Relaxed structures: Al2Se3

In Al2Se3, a fraction x of the Se atoms was replaced by S. Every composition used one cell of 10 atoms with 6 of these sites, and the atoms and the lattice relaxed.

Al2Se3 (Cc), relaxed in HSE06 (our DFT code):
{"group": "Cc", "cell": {"a": 11.861, "b": 6.792, "c": 7.383, "beta": 121.1}, "sites": [["Al", "4a", 0.0077, 0.065, 0.0084], ["Al", "4a", 0.1668, 0.4036, 0.4955], ["Se", "4a", 0.0376, 0.4131, 0.1109], ["Se", "4a", 0.2091, 0.0896, 0.6369], ["Se", "4a", 0.3704, 0.412, 0.1232]]}

Al2Se3 (Cc), relaxed in AM05 (VASP):
{"group": "Cc", "cell": {"a": 11.824, "b": 6.773, "c": 7.355, "beta": 121.03}, "sites": [["Al", "4a", 0.0081, 0.0647, 0.0091], ["Al", "4a", 0.1672, 0.4038, 0.496], ["Se", "4a", 0.0349, 0.4151, 0.1096], ["Se", "4a", 0.2116, 0.088, 0.6385], ["Se", "4a", 0.3698, 0.4066, 0.1218]]}

Al2Se3 (Cc), relaxed in SOGGA (VASP):
{"group": "Cc", "cell": {"a": 11.596, "b": 6.665, "c": 7.286, "beta": 120.99}, "sites": [["Al", "4a", 0.0086, 0.0666, 0.0102], ["Al", "4a", 0.1673, 0.4043, 0.4978], ["Se", "4a", 0.0288, 0.4209, 0.11], ["Se", "4a", 0.2177, 0.0819, 0.637], ["Se", "4a", 0.3693, 0.3957, 0.12]]}

Al2Se3 (Cc), relaxed in PBE0 (our DFT code):
{"group": "Cc", "cell": {"a": 11.844, "b": 6.784, "c": 7.379, "beta": 121.09}, "sites": [["Al", "4a", 0.0078, 0.0652, 0.0084], ["Al", "4a", 0.1667, 0.4036, 0.4956], ["Se", "4a", 0.0373, 0.4134, 0.111], ["Se", "4a", 0.2094, 0.0892, 0.6368], ["Se", "4a", 0.3704, 0.4115, 0.1231]]}

Al4Se5S (P1), relaxed in PBEsol (our DFT code):
10
Lattice="6.7047 0.0073 0.0212 3.386 5.7488 0.0001 -3.2447 -1.8735 6.1954" pbc="T T T"
Al 6.504 0.457 0.099
Se 2.001 0.497 0.826
S 5.392 2.391 0.75
Se 8.709 4.205 0.768
Al 5.434 2.368 3.061
Al 2.022 4.457 3.183
Se 3.095 2.335 3.763
Se -0.159 0.542 3.947
Se 6.393 4.458 3.859
Al 3.158 2.463 6.193

Al4Se5S (P1), relaxed in r2SCAN (our DFT code):
10
Lattice="6.7902 0.0102 0.0249 3.4316 5.8081 0.0042 -3.2836 -1.8912 6.2509" pbc="T T T"
Al 6.589 0.462 0.092
Se 1.983 0.443 0.839
S 5.529 2.419 0.77
Se 8.781 4.318 0.793
Al 5.51 2.393 3.084
Al 2.051 4.506 3.199
Se 3.179 2.422 3.811
Se 6.522 4.445 3.915
Se -0.226 0.544 3.979
Al 3.197 2.496 6.245

Al4Se5S (P1), relaxed in AM05 (VASP):
10
Lattice="6.7964 0.0157 0.0393 3.4393 5.8065 0.0166 -3.2748 -1.8871 6.2091" pbc="T T T"
Al 6.597 0.461 0.117
Se 1.995 0.459 0.845
S 5.526 2.423 0.771
Se 8.805 4.295 0.804
Al 5.527 2.403 3.083
Al 2.057 4.511 3.203
Se 3.182 2.408 3.786
Se 6.52 4.476 3.904
Se -0.202 0.548 3.966
Al 3.223 2.503 6.222

Al4Se5S (P1), relaxed in SOGGA (VASP):
10
Lattice="6.6611 0.0052 0.0192 3.3622 5.7207 -0.0021 -3.2249 -1.865 6.1627" pbc="T T T"
Al 6.458 0.455 0.105
S 5.327 2.378 0.741
Se 2.007 0.521 0.808
Se 8.664 4.161 0.76
Al 5.395 2.354 3.044
Al 2.007 4.433 3.177
Se 3.06 2.3 3.739
Se 6.333 4.453 3.831
Se -0.128 0.541 3.919
Al 3.135 2.445 6.162

Al4Se5S (P1), relaxed in r2SCAN+rVV10 (our DFT code):
10
Lattice="6.7171 0.0044 0.0128 3.3897 5.7624 -0.0062 -3.2577 -1.8792 6.2311" pbc="T T T"
Al 6.514 0.46 0.082
Se 1.986 0.474 0.825
S 5.424 2.395 0.754
Se 8.703 4.248 0.768
Al 5.438 2.365 3.063
Al 2.025 4.465 3.183
Se 3.114 2.367 3.789
Se 6.423 4.43 3.878
Se -0.191 0.54 3.961
Al 3.147 2.466 6.216

Al4Se5S (P1), relaxed in PBE0 (our DFT code):
10
Lattice="6.8081 0.0141 0.0329 3.4439 5.8154 0.0106 -3.286 -1.8923 6.2323" pbc="T T T"
Al 6.607 0.462 0.104
Se 1.983 0.438 0.841
S 5.558 2.425 0.775
Se 8.803 4.33 0.803
Al 5.532 2.401 3.084
Al 2.059 4.514 3.2
Se 3.198 2.433 3.803
Se 6.547 4.452 3.916
Se -0.229 0.545 3.97
Al 3.217 2.503 6.235

Al4Se3S3 (P1), relaxed in PBEsol (our DFT code):
10
Lattice="6.6346 -0.0605 0.0204 3.2922 5.6914 0.0021 -3.1924 -1.8304 6.0453" pbc="T T T"
Al 6.434 0.352 0.045
S 5.352 2.304 0.683
S 8.486 4.253 0.771
Se 1.943 0.407 0.897
Al 5.388 2.324 2.981
Al 1.931 4.439 3.061
Se 3.044 2.332 3.616
S 6.376 4.246 3.782
Se -0.226 0.559 3.951
Al 3.128 2.444 6.03

Al4Se3S3 (P1), relaxed in r2SCAN (our DFT code):
10
Lattice="6.7165 -0.0657 0.0187 3.329 5.7555 0.0009 -3.2322 -1.8498 6.0851" pbc="T T T"
Al 6.514 0.346 0.037
S 5.488 2.325 0.693
S 8.55 4.361 0.784
Se 1.927 0.344 0.905
Al 5.454 2.345 2.991
Al 1.947 4.494 3.068
Se 3.117 2.423 3.645
S 6.49 4.231 3.818
Se -0.298 0.565 3.97
Al 3.158 2.47 6.061

Al4Se3S3 (P1), relaxed in AM05 (VASP):
10
Lattice="6.7294 -0.0671 0.0379 3.3342 5.7631 0.0179 -3.2205 -1.844 6.0405" pbc="T T T"
Al 6.537 0.341 0.058
S 5.499 2.325 0.693
S 8.574 4.355 0.798
Se 1.933 0.337 0.935
Al 5.477 2.355 2.992
Al 1.958 4.512 3.065
Se 3.124 2.425 3.618
S 6.504 4.254 3.81
Se -0.296 0.576 3.976
Al 3.188 2.485 6.037

Al4Se3S3 (P1), relaxed in SOGGA (VASP):
10
Lattice="6.5861 -0.0527 0.0215 3.2745 5.6543 0.0023 -3.1701 -1.8212 6.0235" pbc="T T T"
Al 6.38 0.357 0.051
S 5.281 2.297 0.682
S 8.446 4.202 0.771
Se 1.948 0.443 0.878
Al 5.353 2.316 2.974
Al 1.919 4.406 3.06
Se 3.012 2.29 3.607
S 6.314 4.247 3.768
Se -0.185 0.551 3.927
Al 3.113 2.426 6.015

Al4Se3S3 (P1), relaxed in r2SCAN+rVV10 (our DFT code):
10
Lattice="6.6415 -0.0574 0.0089 3.2984 5.699 -0.0076 -3.2071 -1.838 6.0797" pbc="T T T"
Al 6.433 0.357 0.03
S 5.374 2.312 0.687
S 8.483 4.284 0.766
Se 1.933 0.398 0.879
Al 5.388 2.324 2.982
Al 1.929 4.438 3.063
Se 3.06 2.355 3.642
S 6.393 4.226 3.796
Se -0.244 0.551 3.948
Al 3.116 2.442 6.052

Al4Se3S3 (P1), relaxed in PBE0 (our DFT code):
10
Lattice="6.7396 -0.0681 0.0274 3.3384 5.7721 0.0081 -3.2347 -1.8514 6.0615" pbc="T T T"
Al 6.542 0.341 0.045
S 5.529 2.328 0.694
S 8.57 4.386 0.791
Se 1.924 0.322 0.921
Al 5.478 2.353 2.987
Al 1.955 4.514 3.062
Se 3.137 2.447 3.63
S 6.524 4.233 3.814
Se -0.317 0.572 3.971
Al 3.178 2.482 6.044

Al4SeS5 (P1), relaxed in PBEsol (our DFT code):
10
Lattice="6.5166 -0.0321 -0.0151 3.2573 5.5892 -0.0356 -3.1758 -1.8279 6.0328" pbc="T T T"
Al 6.353 0.384 0.034
Al 6.196 4.257 -0.027
S 5.226 2.293 0.676
S 8.369 4.183 0.712
S 1.896 0.424 0.782
Al 5.302 2.241 2.967
Al 1.923 4.364 3.036
Se 2.963 2.24 3.599
S 6.253 4.189 3.724
S -0.233 0.509 3.82

Al4SeS5 (P1), relaxed in r2SCAN (our DFT code):
10
Lattice="6.5918 -0.0345 -0.0106 3.2931 5.6462 -0.0305 -3.2076 -1.8426 6.0749" pbc="T T T"
Al 6.429 0.377 0.028
Al 6.264 4.298 -0.028
S 5.355 2.312 0.691
S 8.432 4.281 0.735
S 1.879 0.36 0.8
Al 5.368 2.266 2.984
Al 1.941 4.419 3.046
Se 3.037 2.331 3.637
S 6.364 4.18 3.77
S -0.303 0.518 3.851

Al4SeS5 (P1), relaxed in AM05 (VASP):
10
Lattice="6.6034 -0.0337 0.0023 3.2996 5.6502 -0.02 -3.2016 -1.84 6.0403" pbc="T T T"
Al 6.445 0.374 0.049
Al 6.28 4.305 -0.013
S 5.36 2.314 0.69
S 8.453 4.271 0.745
S 1.889 0.368 0.808
Al 5.387 2.272 2.985
Al 1.947 4.428 3.048
Se 3.042 2.323 3.614
S -0.289 0.523 3.842
S 6.372 4.2 3.763

Al4SeS5 (P1), relaxed in SOGGA (VASP):
10
Lattice="6.4728 -0.0283 -0.0157 3.2386 5.5588 -0.0362 -3.1562 -1.8195 6.0041" pbc="T T T"
Al 6.306 0.388 0.039
Al 6.158 4.235 -0.021
S 5.162 2.286 0.671
S 8.329 4.141 0.706
S 1.899 0.454 0.765
Al 5.269 2.23 2.957
Al 1.912 4.337 3.029
Se 2.933 2.204 3.582
S 6.197 4.188 3.701
S -0.2 0.502 3.794

Al4SeS5 (P1), relaxed in r2SCAN+rVV10 (our DFT code):
10
Lattice="6.522 -0.0315 -0.0215 3.2606 5.5985 -0.0396 -3.1845 -1.8319 6.0609" pbc="T T T"
Al 6.355 0.386 0.018
Al 6.198 4.262 -0.034
S 5.25 2.297 0.68
S 8.365 4.214 0.712
S 1.882 0.403 0.782
Al 5.304 2.244 2.969
Al 1.923 4.371 3.035
Se 2.98 2.271 3.623
S 6.272 4.173 3.738
S -0.26 0.507 3.833

Al4SeS5 (P1), relaxed in PBE0 (our DFT code):
10
Lattice="6.615 -0.0353 -0.0028 3.3041 5.6596 -0.0245 -3.2115 -1.8446 6.0597" pbc="T T T"
Al 6.455 0.372 0.037
S 5.395 2.315 0.694
S 8.453 4.303 0.745
S 1.877 0.343 0.807
Al 5.392 2.274 2.984
Al 1.947 4.434 3.046
Se 3.058 2.351 3.628
S -0.319 0.523 3.849
S 6.396 4.182 3.773
Al 3.076 2.465 6.037

Al2S3 (Cc), relaxed in HSE06 (our DFT code):
{"group": "Cc", "cell": {"a": 11.343, "b": 6.497, "c": 7.027, "beta": 121.6}, "sites": [["Al", "4a", 0.0077, 0.0661, 0.0096], ["Al", "4a", 0.1657, 0.4034, 0.4951], ["S", "4a", 0.0436, 0.4085, 0.1123], ["S", "4a", 0.2034, 0.0934, 0.632], ["S", "4a", 0.3713, 0.4254, 0.126]]}

Al2S3 (Cc), relaxed in AM05 (VASP):
{"group": "Cc", "cell": {"a": 11.312, "b": 6.476, "c": 7.0, "beta": 121.57}, "sites": [["Al", "4a", 0.0082, 0.0664, 0.0115], ["Al", "4a", 0.1661, 0.4034, 0.4959], ["S", "4a", 0.0408, 0.4114, 0.1113], ["S", "4a", 0.2058, 0.0905, 0.6312], ["S", "4a", 0.3707, 0.4203, 0.1252]]}

Al2S3 (Cc), relaxed in SOGGA (VASP):
{"group": "Cc", "cell": {"a": 11.1, "b": 6.371, "c": 6.941, "beta": 121.62}, "sites": [["Al", "4a", 0.0091, 0.069, 0.0146], ["Al", "4a", 0.1662, 0.4038, 0.4982], ["S", "4a", 0.0342, 0.4188, 0.1117], ["S", "4a", 0.2118, 0.0829, 0.6261], ["S", "4a", 0.3703, 0.4091, 0.1244]]}

Al2S3 (Cc), relaxed in r2SCAN+rVV10 (our DFT code):
{"group": "Cc", "cell": {"a": 11.173, "b": 6.42, "c": 7.011, "beta": 121.57}, "sites": [["Al", "4a", 0.008, 0.0685, 0.01], ["Al", "4a", 0.1655, 0.4034, 0.4966], ["S", "4a", 0.0389, 0.4138, 0.1134], ["S", "4a", 0.2081, 0.088, 0.6299], ["S", "4a", 0.3711, 0.4175, 0.1252]]}

Al2S3 (Cc), relaxed in PBE0 (our DFT code):
{"group": "Cc", "cell": {"a": 11.329, "b": 6.49, "c": 7.024, "beta": 121.59}, "sites": [["Al", "4a", 0.0077, 0.0663, 0.0096], ["Al", "4a", 0.1657, 0.4034, 0.4952], ["S", "4a", 0.0433, 0.4089, 0.1125], ["S", "4a", 0.2037, 0.0931, 0.6318], ["S", "4a", 0.3712, 0.4249, 0.1259]]}
